Computed properties of Mo2Ru2NiSi4 (P3m1)

Mo2Ru2NiSi4 was modelled from Mo2Co2NiSi4 (P3m1; itself made from CoSi2 by substitution) by replacing Co by Ru.

The geometry is from PBEsol (VASP, 450 eV cutoff) under symmetry constraints. Values from the machine-learned potential MACE-MPA-0 follow a separate relaxation.

Computing times, on virtual CPUs of a shared server
Method | k-points | One run
PBEsol (VASP) | 9×9×3 | 3.3 min on 1 CPU
MS2 (VASP) | 9×9×3 | 10 min on 1 CPU
MACE-MPA-0 | n/a | under 1 s on 1 CPU
One run is the wall time to compute the 9-atom cell from scratch, at fixed geometry with those k-points, plus any analysis of its bands, orbitals and charges, which differs between methods.

A machine-learned potential finds that this structure, once disturbed, distorts and gains at least 107 meV per atom. The density of states is a broadened average over interpolated bands, and can be 20% or more from the value at the Fermi level itself. The properties listed below are for a state with no moment on Ni.

The crystal is trigonal (P3m1). Its primitive cell in POSCAR format:
Mo2Ru2NiSi4
1.0
-3.8627 0 0
1.9314 -3.3452 0
0 0 10.4203
Si Ru Ni Mo
4 2 1 2
Direct
0 0 0.769
0.6667 0.3333 0.9048
0.3333 0.6667 0.0955
0 0 0.2479
0 0 0.007
0.6667 0.3333 0.6745
0.3333 0.6667 0.3143
0.6667 0.3333 0.413
0.3333 0.6667 0.574

Property | Method and value
Formation energy (eV/atom) | PBEsol gives −0.077, MACE-MPA-0 gives −0.046
Volume per atom (Å³) | PBEsol gives 14.96, MACE-MPA-0 gives 15.55
Density of states at E_F (states/eV per atom) | PBEsol gives 0.66

It has no band gap in PBEsol, and the states at the Fermi level are mainly Mo d and Ru d.

At 0 K, MACE-MPA-0 finds it unstable, with imaginary vibration at the zone centre (down to 54i cm⁻¹).